Ta10Ge5Si (Fmm2)

The starting structure is that of Ta5Ge3 (I4/mcm), with 1/6 of the Ge replaced by Si in one ordered arrangement.

How was it computed?
We optimised the atoms and lattice with plane-wave PBEsol in VASP, keeping the symmetry. For comparison we relaxed it with the machine-learned potential MACE-MPA-0.

Computing times, on virtual CPUs of a shared server
Method | k-points | One run
PBEsol (VASP) | 6×6×6 | 3.2 min on 12 CPUs
MACE-MPA-0 | n/a | under 1 s on 1 CPU
One run is the wall time to compute the 16-atom cell from scratch, at fixed geometry with those k-points, plus any analysis of its bands, orbitals and charges, which differs between methods.

The density of states is a broadened average over interpolated bands, and can be 20% or more from the value at the Fermi level itself.

What does the calculation predict?
Property | PBEsol | MACE-MPA-0
Formation energy (eV/atom) | −0.464 | −0.407
Volume per atom (Å³) | 16.18 | 16.40
Bulk modulus (GPa) | n/a | 247
Density of states within 0.4 eV of E_F (states/eV per atom) | 0.37 | n/a

It has no band gap in PBEsol, and the states at the Fermi level are mainly Ta d.

What is known of its stability?
At 0 K, MACE-MPA-0 finds no imaginary vibration in a supercell of 32 atoms.

Where are the atoms?
{"space_group": "Fmm2 (No. 42)", "abc_angstrom": [9.317, 11.936, 9.312], "angles": [90, 90, 90], "sites": [["Si", "4a", 0, 0, 0.3673], ["Ge", "8d", 0.1356, 0, 0], ["Ge", "4a", 0, 0, 0.6355], ["Ge", "8b", 0.25, 0.25, 0.2482], ["Ta", "8c", 0, 0.3457, 0.3395], ["Ta", "16e", 0.16, 0.1528, 0.4975], ["Ta", "8c", 0, 0.151, 0.1648], ["Ta", "8d", 0.248, 0, 0.2512]]}